Relaxed structures: K2HgCl4

Films of K2HgCl4 with (001) faces were cut to different thicknesses. Each has the bulk's composition, and bare surfaces. Indices refer to the conventional cell of the ordered crystal (C2/m). The in-plane lattice was held at the bulk's, and all atoms relaxed.

K2HgCl4 (C2/m), relaxed in HSE06 (VASP):
{"group": "C2/m", "cell": {"a": 14.49, "b": 4.259, "c": 7.975, "beta": 120.71}, "sites": [["Cl", "4i", 0.0291, 0, 0.3269], ["Cl", "4i", 0.1627, 0.5, 0.1069], ["Hg", "2a", 0, 0, 0], ["K", "4i", 0.157, 0.5, 0.7025]]}

K2HgCl4 (C2/m), relaxed in PBEsol (VASP):
{"group": "C2/m", "cell": {"a": 13.981, "b": 4.159, "c": 7.949, "beta": 120.26}, "sites": [["Cl", "4i", 0.0328, 0, 0.3336], ["Cl", "4i", 0.1601, 0.5, 0.098], ["Hg", "2a", 0, 0, 0], ["K", "4i", 0.1549, 0.5, 0.6982]]}

The (001) surface of K2HgCl4 (C2/m), 6.9 Å film, relaxed in HSE06 (VASP):
7
Lattice="4.2589 0 0 -2.1295 7.2467 0 0 0 17.5723" pbc="T T F"
Cl 0 3.131 6.619
K 2.129 0.868 6.959
Cl 2.129 6.1 7.84
Hg 0 4.139 8.786
Cl 2.129 2.179 9.732
K 0 0.163 10.614
Cl 0 5.147 10.953

The (001) surface of K2HgCl4 (C2/m), 6.9 Å film, relaxed in PBEsol (VASP):
7
Lattice="4.1591 0 0 -2.0795 6.992 0 0 0 17.5723" pbc="T T F"
Cl 0 3.05 6.562
K 2.08 0.839 6.929
Cl 2.08 5.86 7.903
Hg 0 3.994 8.786
Cl 2.08 2.127 9.67
K 0 0.156 10.643
Cl 0 4.937 11.01

The (001) surface of K2HgCl4 (C2/m), 6.9 Å film, relaxed in r2SCAN (VASP):
7
Lattice="4.1849 0 0 -2.0925 7.0365 0 0 0 17.5723" pbc="T T F"
Cl 0 3.083 6.546
K 2.092 0.843 6.886
Cl 2.092 5.922 7.908
Hg 0 4.019 8.786
Cl 2.092 2.116 9.664
K 0 0.159 10.687
Cl 0 4.955 11.026

The (001) surface of K2HgCl4 (C2/m), 13.8 Å film, relaxed in HSE06 (VASP):
14
Lattice="4.2589 0 0 -2.1295 7.2467 0 0 0 24.4497" pbc="T T F"
Cl 0 3.26 6.587
K 2.129 1.004 7.083
Cl 2.129 6.264 8.031
Hg 0 4.298 8.741
Cl 2.129 2.407 9.786
Cl 0 5.256 10.945
K 0 0.527 10.983
K 2.129 4.643 13.466
Cl 0 7.161 13.505
Cl 0 2.763 14.664
Hg 2.129 0.872 15.709
Cl 2.129 6.154 16.419
K 0 4.166 17.366
Cl 2.129 1.911 17.863

The (001) surface of K2HgCl4 (C2/m), 13.8 Å film, relaxed in PBEsol (VASP):
14
Lattice="4.1591 0 0 -2.0795 6.992 0 0 0 24.4497" pbc="T T F"
Cl 0 3.132 6.521
K 2.08 0.919 7.014
Cl 2.08 5.985 8.087
Hg 0 4.087 8.743
Cl 2.08 2.287 9.692
K 0 0.455 10.962
Cl 0 5.008 10.999
K 2.08 4.534 13.487
Cl 0 6.972 13.451
Cl 0 2.702 14.757
Hg 2.08 0.902 15.707
Cl 2.08 5.996 16.363
K 0 4.07 17.436
Cl 2.08 1.857 17.929

The (001) surface of K2HgCl4 (C2/m), 13.8 Å film, relaxed in r2SCAN (VASP):
14
Lattice="4.1849 0 0 -2.0925 7.0365 0 0 0 24.4497" pbc="T T F"
Cl 0 3.162 6.467
K 2.092 0.915 6.928
Cl 2.092 6.035 8.047
Hg 0 4.102 8.709
Cl 2.092 2.262 9.647
K 0 0.44 10.955
Cl 0 5.006 10.983
Cl 2.092 0.015 13.466
K 2.092 4.581 13.495
Cl 0 2.758 14.803
Hg 2.092 0.919 15.741
Cl 2.092 6.022 16.403
K 0 4.105 17.522
Cl 2.092 1.858 17.982

The (001) surface of K2HgCl4 (C2/m), 20.6 Å film, relaxed in HSE06 (VASP):
21
Lattice="4.2589 0 0 -2.1295 7.2467 0 0 0 31.3271" pbc="T T F"
Cl 0 3.237 6.587
K 2.129 0.967 7.041
Cl 2.129 6.231 8.019
Hg 0 4.253 8.759
Cl 2.129 2.376 9.739
K 0 0.472 10.897
Cl 0 5.213 10.971
Cl 2.129 0.09 13.44
K 2.129 4.777 13.604
Cl 0 2.952 14.918
Hg 2.129 1.031 15.664
Cl 2.129 6.357 16.41
K 0 4.532 17.723
Cl 2.129 1.973 17.887
K 0 1.591 20.431
Cl 2.129 4.096 20.356
Cl 0 6.934 21.589
Hg 2.129 5.056 22.568
Cl 0 3.079 23.309
K 2.129 1.096 24.286
Cl 2.129 6.072 24.74

The (001) surface of K2HgCl4 (C2/m), 20.6 Å film, relaxed in PBEsol (VASP):
21
Lattice="4.1591 0 0 -2.0795 6.992 0 0 0 31.3271" pbc="T T F"
Cl 0 3.128 6.517
K 2.08 0.908 6.984
Cl 2.08 5.971 8.07
Hg 0 4.073 8.749
Cl 2.08 2.275 9.66
K 0 0.429 10.908
Cl 0 4.986 11.014
Cl 2.08 0.103 13.386
K 2.08 4.609 13.569
Cl 0 2.848 14.979
Hg 2.08 0.995 15.664
Cl 2.08 6.135 16.348
K 0 4.373 17.758
Cl 2.08 1.888 17.941
Cl 2.08 3.996 20.313
K 0 1.561 20.419
Cl 0 6.707 21.667
Hg 2.08 4.909 22.578
Cl 0 3.011 23.257
K 2.08 1.082 24.343
Cl 2.08 5.854 24.81

The (001) surface of K2HgCl4 (C2/m), 20.6 Å film, relaxed in r2SCAN (VASP):
21
Lattice="4.1849 0 0 -2.0925 7.0365 0 0 0 31.3271" pbc="T T F"
Cl 0 3.144 6.429
K 2.092 0.891 6.869
Cl 2.092 6.008 8.001
Hg 0 4.075 8.679
Cl 2.092 2.239 9.584
K 0 0.4 10.865
Cl 0 4.972 10.965
Cl 2.092 0.128 13.367
K 2.092 4.643 13.532
Cl 0 2.888 14.977
Hg 2.092 1.001 15.664
Cl 2.092 6.151 16.351
K 0 4.396 17.795
Cl 2.092 1.875 17.961
Cl 2.092 4.068 20.362
K 0 1.603 20.463
Cl 0 6.8 21.743
Hg 2.092 4.965 22.648
Cl 0 3.032 23.326
K 2.092 1.111 24.458
Cl 2.092 5.895 24.898
